AlB3P2Sb2 (Cmm2)

The starting structure is that of BP (F-43m), with 1/4 of the B replaced by Al and 1/2 of the P replaced by Sb in one ordered arrangement.

Structure relaxed by r2SCAN in our DFT code. Relaxed separately: PBEsol (our DFT code), the machine-learned potential PET-MAD-S 1.6 and the hybrid HSE06 (our DFT code).

Computing times, on virtual CPUs of a shared AMD EPYC server
Method | k-points | One run
r2SCAN (our DFT code) | 8×8×8 | 71 s on 1 CPU
r2SCAN (VASP) | 8×8×8 | not given
PBEsol (our DFT code) | 8×8×8 | 58 s on 1 CPU
r2SCAN+SOC (our DFT code) | 8×8×8 | 82 s on 2 CPUs
MS1 (VASP) | 8×8×8 | not given
HSE06 (our DFT code) | 7×7×7 | 60 s on 4 CPUs
PET-MAD-S 1.6 | n/a | under 1 s on 1 CPU
One run is the wall time to compute the 8-atom cell from scratch, at fixed geometry with those k-points, plus any analysis of its bands, orbitals and charges, which differs between methods.

The formation energy's elemental references include orthorhombic P. The hardness isn't simulated, but is estimated as 0.151 times the shear modulus, by Teter's empirical rule. In tests on known covalent crystals, that was typically within 20% of the measured hardness, and at times 50% off. It leaves out the hardening of real samples by alloying, dopants and other defects. The density of states is a broadened average over interpolated bands, and can be 20% or more from the value at the Fermi level itself.

Property | r2SCAN | PBEsol | PET-MAD-S 1.6 | HSE06
Formation energy (eV/atom) | 0.146 | 0.195 | 0.139 | 0.144
Volume per atom (Å³) | 17.04 | 16.74 | 16.88 | 16.85
Bulk modulus (GPa) | n/a | 104 | 102 | 108
Vickers hardness estimate (GPa) | n/a | 10.2 | 10.3 | 12.2
Density of states at E_F (states/eV per atom) | 0.02 | 0.05 | n/a | n/a
Shear modulus (GPa) | n/a | 68 | 68 | 81
Debye temperature from elasticity (K) | n/a | 499 | 501 | 545
Highest phonon at Γ (cm⁻¹) | 632 | 619 | 644 | 653

It has no band gap in r2SCAN.

At 0 K, r2SCAN finds no imaginary vibration at the zone centre. In r2SCAN it is unstable against its elements.

The crystal is orthorhombic, Cmm2 (No. 35), with a = 7.172 Å, b = 7.323 Å, c = 5.192 Å. Its sites are B 2a (0, 0, 0.030), 4c (1/4, 1/4, 0.470); Al 2b (0, 1/2, 0.047); P 4e (0, 0.227, 0.262); Sb 4d (0.241, 0, 0.731).